Relaxed structures: Co5Pd

The amount of Pt in Co5Pd was varied, by putting it in place of one Pd atom in cells of 48 and 24 atoms. In each cell the atoms and the lattice relaxed.

Pt substituting for Pd in Co5Pd (P-3m1), 12.5% Pt, spin-polarized, relaxed in PBEsol:
{"group": "P3m1", "cell": {"a": 5.066, "c": 24.288}, "sites": [["Co", "1a", 0, 0, 0.1206], ["Co", "1a", 0, 0, 0.2815], ["Co", "1a", 0, 0, 0.6395], ["Co", "1a", 0, 0, 0.7997], ["Co", "1a", 0, 0, 0.96], ["Co", "1c", "2/3", "1/3", 0.04], ["Co", "1c", "2/3", "1/3", 0.2003], ["Co", "1c", "2/3", "1/3", 0.36], ["Co", "1c", "2/3", "1/3", 0.7185], ["Co", "1c", "2/3", "1/3", 0.8794], ["Co", "3d", 0, 0.5, 0.9599], ["Co", "3d", 0, 0.5, 0.1205], ["Co", "3d", 0, 0.5, 0.7997], ["Co", "3d", 0.0002, 0.5001, 0.6397], ["Co", "3d", 0.1666, 0.3332, 0.7185], ["Co", "3d", 0.1666, 0.3333, 0.2003], ["Co", "3d", 0.1667, 0.3333, 0.04], ["Co", "3d", 0.1667, 0.3333, 0.8794], ["Co", "3d", 0.1673, 0.3346, 0.3605], ["Co", "3d", 0.5001, 0.0002, 0.2814], ["Pd", "1c", "2/3", "1/3", 0.551], ["Pd", "3d", 0, 0.5, 0.45], ["Pd", "3d", 0.1666, 0.3332, 0.5504], ["Pt", "1a", 0, 0, 0.4484]]}

Pt substituting for Pd in Co5Pd (P-3m1), 25% Pt, spin-polarized, relaxed in PBEsol:
24
Lattice="2.5348 0 0 -1.2674 2.1952 0 0 0 48.6396" pbc="T T T"
Co 1.267 0.732 0.95
Co 0 1.463 2.905
Co 1.267 0.732 4.844
Co 0 1.463 6.815
Co 1.267 0.732 8.73
Pt 0 1.463 10.921
Pd 1.267 0.732 13.422
Co 0 1.463 15.588
Co 1.267 0.732 17.502
Co 0 1.463 19.474
Co 1.267 0.732 21.412
Co 0 1.463 23.367
Co 1.267 0.732 25.313
Co 0 1.463 27.268
Co 1.267 0.732 29.207
Co 0 1.463 31.178
Co 1.267 0.732 33.091
Pd 0 1.463 35.258
Pd 1.267 0.732 37.699
Co 0 1.463 39.866
Co 1.267 0.732 41.779
Co 0 1.463 43.751
Co 1.267 0.732 45.689
Co 0 1.463 47.644
